Relaxed structures: FeCo2AlC

In FeCo2AlC, a fraction x of the Al atoms was replaced by Ga. Every composition used one cell of 10 atoms with 2 of these sites, and the atoms and the lattice relaxed.

FeCo2AlC (P4/mmm), spin-polarized, relaxed in r2SCAN+rVV10:
{"group": "P4/mmm", "cell": {"a": 3.75, "c": 3.719}, "sites": [["Al", "1c", 0.5, 0.5, 0], ["C", "1b", 0, 0, 0.5], ["Co", "2e", 0, 0.5, 0.5], ["Fe", "1a", 0, 0, 0]]}

FeCo2AlC (P4/mmm), spin-polarized, relaxed in HSE06:
{"group": "P4/mmm", "cell": {"a": 3.78, "c": 3.733}, "sites": [["Al", "1c", 0.5, 0.5, 0], ["C", "1b", 0, 0, 0.5], ["Co", "2e", 0, 0.5, 0.5], ["Fe", "1a", 0, 0, 0]]}

Fe2Co4AlGaC2 (I4/mmm), spin-polarized, relaxed in PBEsol:
{"group": "I4/mmm", "cell": {"a": 5.207, "c": 7.394}, "sites": [["Al", "2b", 0, 0, 0.5], ["C", "4d", 0, 0.5, 0.25], ["Co", "8f", 0.25, 0.25, 0.25], ["Fe", "4c", 0, 0.5, 0], ["Ga", "2a", 0, 0, 0]]}

Fe2Co4AlGaC2 (I4/mmm), spin-polarized, relaxed in r2SCAN+rVV10:
{"group": "I4/mmm", "cell": {"a": 5.305, "c": 7.449}, "sites": [["Al", "2a", 0, 0, 0], ["C", "4d", 0, 0.5, 0.25], ["Co", "8f", 0.25, 0.25, 0.25], ["Fe", "4c", 0, 0.5, 0], ["Ga", "2b", 0, 0, 0.5]]}

Fe2Co4AlGaC2 (I4/mmm), spin-polarized, relaxed in HSE06 (doubtful):
{"group": "I4/mmm", "cell": {"a": 5.422, "c": 7.749}, "sites": [["Al", "2b", 0, 0, 0.5], ["C", "4d", 0, 0.5, 0.25], ["Co", "8f", 0.25, 0.25, 0.25], ["Fe", "4c", 0, 0.5, 0], ["Ga", "2a", 0, 0, 0]]}

FeCo2GaC (P4/mmm), spin-polarized, relaxed in r2SCAN:
{"group": "P4/mmm", "cell": {"a": 3.763, "c": 3.74}, "sites": [["C", "1b", 0, 0, 0.5], ["Co", "2e", 0, 0.5, 0.5], ["Fe", "1a", 0, 0, 0], ["Ga", "1c", 0.5, 0.5, 0]]}

FeCo2GaC (P4/mmm), spin-polarized, relaxed in PBEsol:
{"group": "P4/mmm", "cell": {"a": 3.685, "c": 3.702}, "sites": [["C", "1b", 0, 0, 0.5], ["Co", "2e", 0, 0.5, 0.5], ["Fe", "1a", 0, 0, 0], ["Ga", "1c", 0.5, 0.5, 0]]}

FeCo2GaC (P4/mmm), spin-polarized, relaxed in r2SCAN+rVV10:
{"group": "P4/mmm", "cell": {"a": 3.752, "c": 3.73}, "sites": [["C", "1b", 0, 0, 0.5], ["Co", "2e", 0, 0.5, 0.5], ["Fe", "1a", 0, 0, 0], ["Ga", "1c", 0.5, 0.5, 0]]}
